Relaxed structures: Hf2ZrVMn2Si4

A uniaxial stress strained Hf2ZrVMn2Si4 along [010]. Positive strain is tensile. Indices refer to the conventional cell of the ordered crystal (Cm). The atoms and the rest of the lattice relaxed, so that the only stress is the imposed one.

Hf2ZrVMn2Si4 (Cm), +0.8% uniaxial strain along [010], relaxed in r2SCAN:
{"group": "Cm", "cell": {"a": 9.529, "b": 3.94, "c": 9.262, "beta": 118.7}, "sites": [["Hf", "2a", 0.0003, 0, 0.6752], ["Hf", "2a", 0.0031, 0, 0.3277], ["Mn", "2a", 0.223, 0.5, 0.3714], ["Mn", "2a", 0.2754, 0, 0.6291], ["Si", "2a", 0.0112, 0.5, 0.8742], ["Si", "2a", 0.1533, 0.5, 0.5824], ["Si", "2a", 0.3517, 0, 0.4295], ["Si", "2a", 0.4795, 0, 0.116], ["V", "2a", 0.3215, 0.5, 0.9003], ["Zr", "2a", 0.1811, 0, 0.0941]]}

Hf2ZrVMn2Si4 (Cm), +0.8% uniaxial strain along [010], relaxed in PBEsol:
{"group": "Cm", "cell": {"a": 9.497, "b": 3.913, "c": 9.212, "beta": 118.72}, "sites": [["Hf", "2a", 0.0012, 0, 0.3261], ["Hf", "2a", 0.002, 0, 0.6762], ["Mn", "2a", 0.2221, 0.5, 0.3709], ["Mn", "2a", 0.276, 0, 0.6291], ["Si", "2a", 0.0129, 0.5, 0.8747], ["Si", "2a", 0.1527, 0.5, 0.583], ["Si", "2a", 0.3532, 0, 0.4298], ["Si", "2a", 0.4776, 0, 0.1149], ["V", "2a", 0.321, 0.5, 0.8991], ["Zr", "2a", 0.1812, 0, 0.0963]]}

Hf2ZrVMn2Si4 (Cm), +0.8% uniaxial strain along [010], relaxed in HSE06:
{"group": "Cm", "cell": {"a": 9.48, "b": 3.946, "c": 9.253, "beta": 118.7}, "sites": [["Hf", "2a", 0.0048, 0, 0.3293], ["Hf", "2a", 0.4988, 0.5, 0.6741], ["Mn", "2a", 0.2234, 0.5, 0.3723], ["Mn", "2a", 0.2749, 0, 0.6299], ["Si", "2a", 0.0118, 0.5, 0.8736], ["Si", "2a", 0.1556, 0.5, 0.5828], ["Si", "2a", 0.3476, 0, 0.4277], ["Si", "2a", 0.4813, 0, 0.1178], ["V", "2a", 0.3228, 0.5, 0.9032], ["Zr", "2a", 0.1792, 0, 0.0893]]}

Hf2ZrVMn2Si4 (Cm), +1.6% uniaxial strain along [010], relaxed in r2SCAN:
{"group": "Cm", "cell": {"a": 9.501, "b": 3.971, "c": 9.24, "beta": 118.69}, "sites": [["Hf", "2a", 0.0002, 0, 0.6752], ["Hf", "2a", 0.0029, 0, 0.3275], ["Mn", "2a", 0.2239, 0.5, 0.3719], ["Mn", "2a", 0.2743, 0, 0.6289], ["Si", "2a", 0.012, 0.5, 0.8739], ["Si", "2a", 0.1536, 0.5, 0.5829], ["Si", "2a", 0.3512, 0, 0.4292], ["Si", "2a", 0.4797, 0, 0.1163], ["V", "2a", 0.3219, 0.5, 0.901], ["Zr", "2a", 0.1804, 0, 0.0933]]}

Hf2ZrVMn2Si4 (Cm), +1.6% uniaxial strain along [010], relaxed in PBEsol:
{"group": "Cm", "cell": {"a": 9.466, "b": 3.944, "c": 9.189, "beta": 118.7}, "sites": [["Hf", "2a", 0.001, 0, 0.3259], ["Hf", "2a", 0.0018, 0, 0.6761], ["Mn", "2a", 0.223, 0.5, 0.3714], ["Mn", "2a", 0.2749, 0, 0.6288], ["Si", "2a", 0.0137, 0.5, 0.8743], ["Si", "2a", 0.1532, 0.5, 0.5836], ["Si", "2a", 0.3524, 0, 0.4293], ["Si", "2a", 0.478, 0, 0.1153], ["V", "2a", 0.3215, 0.5, 0.8999], ["Zr", "2a", 0.1805, 0, 0.0954]]}

Hf2ZrVMn2Si4 (Cm), +1.6% uniaxial strain along [010], relaxed in HSE06:
{"group": "Cm", "cell": {"a": 9.453, "b": 3.977, "c": 9.232, "beta": 118.7}, "sites": [["Hf", "2a", 0.0043, 0, 0.3289], ["Hf", "2a", 0.4986, 0.5, 0.6741], ["Mn", "2a", 0.2243, 0.5, 0.3727], ["Mn", "2a", 0.2739, 0, 0.6297], ["Si", "2a", 0.0126, 0.5, 0.8734], ["Si", "2a", 0.1559, 0.5, 0.5833], ["Si", "2a", 0.3472, 0, 0.4275], ["Si", "2a", 0.4814, 0, 0.1181], ["V", "2a", 0.3233, 0.5, 0.9037], ["Zr", "2a", 0.1784, 0, 0.0886]]}

Hf2ZrVMn2Si4 (Cm), +2.4% uniaxial strain along [010], relaxed in r2SCAN:
{"group": "Cm", "cell": {"a": 9.473, "b": 4.002, "c": 9.218, "beta": 118.69}, "sites": [["Hf", "2a", 0.0002, 0, 0.6752], ["Hf", "2a", 0.0025, 0, 0.3271], ["Mn", "2a", 0.2247, 0.5, 0.3724], ["Mn", "2a", 0.2732, 0, 0.6286], ["Si", "2a", 0.0127, 0.5, 0.8735], ["Si", "2a", 0.154, 0.5, 0.5834], ["Si", "2a", 0.3507, 0, 0.4289], ["Si", "2a", 0.48, 0, 0.1165], ["V", "2a", 0.3224, 0.5, 0.9017], ["Zr", "2a", 0.1797, 0, 0.0926]]}

Hf2ZrVMn2Si4 (Cm), +2.4% uniaxial strain along [010], relaxed in PBEsol:
{"group": "Cm", "cell": {"a": 9.436, "b": 3.975, "c": 9.168, "beta": 118.7}, "sites": [["Hf", "2a", 0.0008, 0, 0.3255], ["Hf", "2a", 0.0017, 0, 0.6761], ["Mn", "2a", 0.2239, 0.5, 0.3719], ["Mn", "2a", 0.2737, 0, 0.6286], ["Si", "2a", 0.0144, 0.5, 0.8739], ["Si", "2a", 0.1536, 0.5, 0.5842], ["Si", "2a", 0.3518, 0, 0.4289], ["Si", "2a", 0.4783, 0, 0.1156], ["V", "2a", 0.322, 0.5, 0.9008], ["Zr", "2a", 0.1798, 0, 0.0945]]}

Hf2ZrVMn2Si4 (Cm), +2.4% uniaxial strain along [010], relaxed in HSE06:
{"group": "Cm", "cell": {"a": 9.428, "b": 4.009, "c": 9.209, "beta": 118.69}, "sites": [["Hf", "2a", 0.0038, 0, 0.3286], ["Hf", "2a", 0.4986, 0.5, 0.6741], ["Mn", "2a", 0.2253, 0.5, 0.3732], ["Mn", "2a", 0.2729, 0, 0.6296], ["Si", "2a", 0.0134, 0.5, 0.8731], ["Si", "2a", 0.1562, 0.5, 0.5837], ["Si", "2a", 0.3469, 0, 0.4273], ["Si", "2a", 0.4816, 0, 0.1183], ["V", "2a", 0.3237, 0.5, 0.9042], ["Zr", "2a", 0.1776, 0, 0.0881]]}

Hf2ZrVMn2Si4 (Cm), +2.4% uniaxial strain along [010], other dimensions held, relaxed in r2SCAN:
{"group": "Cm", "cell": {"a": 9.559, "b": 4.002, "c": 9.284, "beta": 118.72}, "sites": [["Hf", "2a", 0.0036, 0, 0.3282], ["Hf", "2a", 0.4993, 0.5, 0.6744], ["Mn", "2a", 0.2244, 0.5, 0.3724], ["Mn", "2a", 0.2738, 0, 0.6284], ["Si", "2a", 0.0113, 0.5, 0.8734], ["Si", "2a", 0.154, 0.5, 0.583], ["Si", "2a", 0.3506, 0, 0.429], ["Si", "2a", 0.4802, 0, 0.117], ["V", "2a", 0.3229, 0.5, 0.9011], ["Zr", "2a", 0.1799, 0, 0.093]]}

Hf2ZrVMn2Si4 (Cm), +2.4% uniaxial strain along [010], other dimensions held, relaxed in PBEsol:
{"group": "Cm", "cell": {"a": 9.531, "b": 3.975, "c": 9.235, "beta": 118.75}, "sites": [["Hf", "2a", 0.001, 0, 0.6754], ["Hf", "2a", 0.0018, 0, 0.3267], ["Mn", "2a", 0.2235, 0.5, 0.3719], ["Mn", "2a", 0.2743, 0, 0.6283], ["Si", "2a", 0.0128, 0.5, 0.8738], ["Si", "2a", 0.1535, 0.5, 0.5836], ["Si", "2a", 0.3519, 0, 0.4292], ["Si", "2a", 0.4785, 0, 0.1161], ["V", "2a", 0.3224, 0.5, 0.8999], ["Zr", "2a", 0.1801, 0, 0.0952]]}

Hf2ZrVMn2Si4 (Cm), +2.4% uniaxial strain along [010], other dimensions held, relaxed in HSE06:
{"group": "Cm", "cell": {"a": 9.505, "b": 4.009, "c": 9.275, "beta": 118.7}, "sites": [["Hf", "2a", 0.0051, 0, 0.3297], ["Hf", "2a", 0.4978, 0.5, 0.6734], ["Mn", "2a", 0.2247, 0.5, 0.3732], ["Mn", "2a", 0.2735, 0, 0.6294], ["Si", "2a", 0.0123, 0.5, 0.873], ["Si", "2a", 0.1563, 0.5, 0.5833], ["Si", "2a", 0.3466, 0, 0.4272], ["Si", "2a", 0.4818, 0, 0.1188], ["V", "2a", 0.3241, 0.5, 0.9038], ["Zr", "2a", 0.1777, 0, 0.0881]]}
